Relaxed structures: BaAg2SnS3Se

In BaAg2SnS3Se, one Se atom in 4 was replaced by P, Cl or I. All runs used one cell of 32 atoms, in which the atoms and the lattice relaxed.

BaAg2SnS3Se (P1), relaxed in r2SCAN:
32
Lattice="-7.6644 6.4113 0.0628 0.4648 -0.3891 10.1408 8.8608 3.3686 -5.1124" pbc="T T T"
S 4.044 5.886 -2.656
Sn 1.646 6.075 -2.59
Ba 5.458 2.843 -2.521
S 1.02 8.397 -2.46
Se 0.817 4.908 -0.499
Ag 2.052 2.24 -0.017
Ag -1.201 6.392 0.009
Ag 5.262 6.376 -0.028
Ag 0.85 8.635 0.009
S -1.726 1.639 0.544
S -2.927 8.034 0.57
S 1.646 2.502 2.42
Sn 5.71 2.674 2.449
S 0.444 8.897 2.446
Sn -0.753 2.69 2.486
S -1.379 5.012 2.616
S 5.084 4.997 2.579
Ba -4.605 5.869 2.618
Ba 1.858 5.854 2.581
Se 4.881 1.508 4.54
Se -1.581 1.524 4.576
Ag 2.864 2.991 5.048
Ag 4.914 5.235 5.048
Ag -1.548 5.251 5.084
Ag 1.662 9.387 5.074
S -5.326 4.65 5.646
S 1.137 4.634 5.609
S -1.954 5.513 7.522
Sn -4.352 5.701 7.587
S 2.686 1.612 7.655
Ba -0.54 2.469 7.656
Se -5.181 4.535 9.678

P substituting for Se in BaAg2SnS3Se (P1), 1 in 4, relaxed in r2SCAN:
32
Lattice="-7.6348 6.3267 0.0935 0.4258 -0.3793 10.1135 8.8605 3.3395 -5.1309" pbc="T T T"
S 4.065 5.841 -2.645
Sn 1.663 6.044 -2.588
Ba 5.474 2.864 -2.501
S 1.063 8.378 -2.46
Se 0.828 4.856 -0.515
Ag 2.006 2.205 -0.045
Ag 5.309 6.23 -0.008
Ag 0.783 8.906 -0.026
Ag -1.184 6.295 0.055
S -1.711 1.637 0.53
S -2.922 7.918 0.582
S 1.642 2.45 2.389
Sn 5.701 2.638 2.426
Ba 1.833 5.763 2.548
S 0.467 8.774 2.465
Sn -0.789 2.557 2.602
S -1.367 4.933 2.589
S 5.063 4.956 2.56
Ba -4.564 5.8 2.636
Se 4.882 1.494 4.535
P -1.622 1.501 4.635
Ag 2.839 2.963 4.992
Ag 4.912 5.177 5.035
Ag -1.59 5.078 5.053
Ag 1.656 9.267 5.064
S -5.357 4.54 5.634
S 1.127 4.612 5.578
S -1.961 5.435 7.486
S 2.657 1.606 7.606
Ba -0.561 2.425 7.603
Sn -4.364 5.607 7.554
Se -5.181 4.458 9.667

P substituting for Se in BaAg2SnS3Se (P1), 1 in 4, relaxed in PBEsol:
32
Lattice="-7.5171 6.2246 0.1228 0.4029 -0.3439 9.9527 8.7277 3.2655 -5.0549" pbc="T T T"
S 4.049 5.744 -2.587
Ba 5.393 2.814 -2.455
Sn 1.639 5.94 -2.546
S 1.044 8.28 -2.398
Se 0.812 4.747 -0.467
Ag 1.982 2.159 -0.045
Ag 5.19 6.121 -0.008
Ag 0.753 8.734 0.012
Ag -1.175 6.195 0.06
S -1.713 1.594 0.5
S -2.912 7.777 0.572
S 1.648 2.426 2.359
Sn 5.61 2.6 2.384
S -1.353 4.912 2.54
S 4.975 4.924 2.514
Ba 1.799 5.679 2.528
S 0.501 8.644 2.478
Sn -0.788 2.531 2.567
Ba -4.496 5.72 2.629
Se 4.798 1.449 4.498
P -1.614 1.484 4.608
Ag 2.775 2.912 4.903
Ag -1.563 4.99 4.985
Ag 4.822 5.083 4.96
Ag 1.617 9.114 5.017
S -5.328 4.469 5.541
S 1.064 4.518 5.471
S -1.896 5.38 7.393
S 2.602 1.644 7.475
Ba -0.561 2.41 7.501
Sn -4.305 5.537 7.452
Se -5.113 4.381 9.572

P substituting for Se in BaAg2SnS3Se (P1), 1 in 4, relaxed in HSE06:
32
Lattice="-7.6616 6.3447 0.0771 0.4386 -0.3932 10.1226 8.8873 3.3571 -5.1294" pbc="T T T"
S 4.075 5.879 -2.636
Sn 1.68 6.074 -2.582
Ba 5.493 2.869 -2.505
S 1.085 8.404 -2.463
Se 0.821 4.88 -0.531
Ag 2.05 2.258 -0.043
Ag 5.293 6.217 -0.004
Ag 0.878 8.987 -0.034
Ag -1.259 6.226 0.052
S -1.71 1.638 0.534
S -2.919 7.939 0.579
S 1.63 2.456 2.39
Sn 5.728 2.656 2.42
S 0.462 8.817 2.44
Ba 1.834 5.772 2.545
Sn -0.788 2.551 2.594
S -1.369 4.915 2.601
S 5.099 4.968 2.551
Ba -4.574 5.822 2.621
Se 4.902 1.517 4.519
P -1.636 1.483 4.616
Ag 2.818 2.932 4.987
Ag 4.995 5.256 5.041
Ag -1.567 5.117 5.057
Ag 1.622 9.239 5.052
S -5.375 4.548 5.643
S 1.161 4.634 5.598
S -1.988 5.43 7.479
S 2.681 1.583 7.618
Ba -0.547 2.423 7.591
Sn -4.381 5.61 7.555
Se -5.205 4.457 9.652

Cl substituting for Se in BaAg2SnS3Se (P1), 1 in 4, relaxed in r2SCAN:
32
Lattice="-7.6721 6.4217 0.0707 0.4279 -0.4253 10.1839 8.8573 3.3561 -5.178" pbc="T T T"
S 4.056 5.893 -2.682
Ba 5.488 2.827 -2.563
Sn 1.642 6.086 -2.611
S 1.018 8.42 -2.49
Se 0.815 4.911 -0.523
Cl 6.956 4.685 -0.295
Ag 5.072 6.338 -0.135
Ag 2.096 2.27 -0.046
Ag 0.855 8.468 -0.017
Ag -1.215 6.336 0.088
S -1.726 1.613 0.444
S -2.944 8.003 0.555
S 1.717 2.537 2.378
Sn 5.687 2.676 2.417
S 0.414 8.874 2.386
Sn -0.749 2.625 2.488
S -1.41 5.01 2.603
S 5.023 4.987 2.574
Ba 1.819 5.824 2.597
Ba -4.609 5.92 2.622
Se 4.888 1.521 4.535
Ag 2.863 3.006 5.011
Ag -1.622 5.257 5.045
Ag 4.945 5.187 5.058
S 1.109 4.6 5.628
S -5.369 4.698 5.684
S -1.975 5.476 7.493
Sn -4.369 5.694 7.637
S 2.682 1.596 7.67
Ba -0.592 2.419 7.669
Se -5.189 4.521 9.73
Ag -7.224 6.007 10.142

Cl substituting for Se in BaAg2SnS3Se (P1), 1 in 4, relaxed in PBEsol:
32
Lattice="-7.569 6.3258 0.1779 0.4336 -0.2322 9.9121 8.749 3.23 -4.9719" pbc="T T T"
S 6.893 4.698 -4.621
Ba 5.446 2.75 -2.418
S 4.061 5.736 -2.445
Sn 1.644 5.949 -2.388
S 1.028 8.284 -2.314
Se 0.761 4.741 -0.335
Ag 4.612 5.861 0.011
Ag 2.034 2.186 0.089
Ag 0.915 8.395 0.108
Ag -1.164 6.285 0.269
S 4.657 1.607 0.465
Sn -0.743 2.783 2.245
Sn 5.632 2.689 2.385
S 4.988 5.019 2.364
S 1.727 2.513 2.511
S 0.466 8.832 2.451
Ba 1.816 5.821 2.645
Ba -4.514 5.872 2.699
S -1.368 5.164 2.769
Cl -1.613 1.583 4.461
Se 4.808 1.578 4.513
Ag 4.876 5.217 4.922
Ag 2.82 3.053 4.993
Ag 1.574 9.257 4.986
Ag -1.428 5.486 5.16
S -5.287 4.75 5.603
S 1.131 4.676 5.561
Ba -0.564 2.523 7.442
S -1.879 5.537 7.548
S 2.64 1.73 7.552
Sn -4.283 5.73 7.559
Se -5.123 4.536 9.639

Cl substituting for Se in BaAg2SnS3Se (P1), 1 in 4, relaxed in HSE06:
32
Lattice="-7.7062 6.4231 0.0893 0.4102 -0.4189 10.1507 8.9456 3.4003 -5.1762" pbc="T T T"
Ba 5.546 2.836 -2.564
S 4.091 5.917 -2.645
Sn 1.691 6.122 -2.603
S 1.072 8.445 -2.491
Se 0.847 4.95 -0.533
Cl 7.055 4.768 -0.374
Ag 2.19 2.362 -0.055
Ag 4.848 6.083 0.003
Ag 0.961 8.547 -0.008
Ag -1.223 6.325 0.102
S -1.721 1.633 0.456
S -2.921 8.046 0.562
S 1.714 2.555 2.369
Sn 5.742 2.709 2.388
S 0.424 8.928 2.386
Sn -0.744 2.671 2.48
S 5.072 5.014 2.528
S -1.386 5.052 2.602
Ba -4.61 5.921 2.629
Ba 1.831 5.86 2.597
Se 4.921 1.578 4.497
Ag 2.831 2.982 4.964
Ag 5.056 5.304 5.045
Ag 1.618 9.35 4.952
Ag -1.509 5.425 5.055
S 1.142 4.643 5.616
S -5.376 4.733 5.659
S -2.003 5.496 7.5
S 2.7 1.6 7.63
Ba -0.6 2.435 7.643
Sn -4.391 5.708 7.613
Se -5.231 4.531 9.692
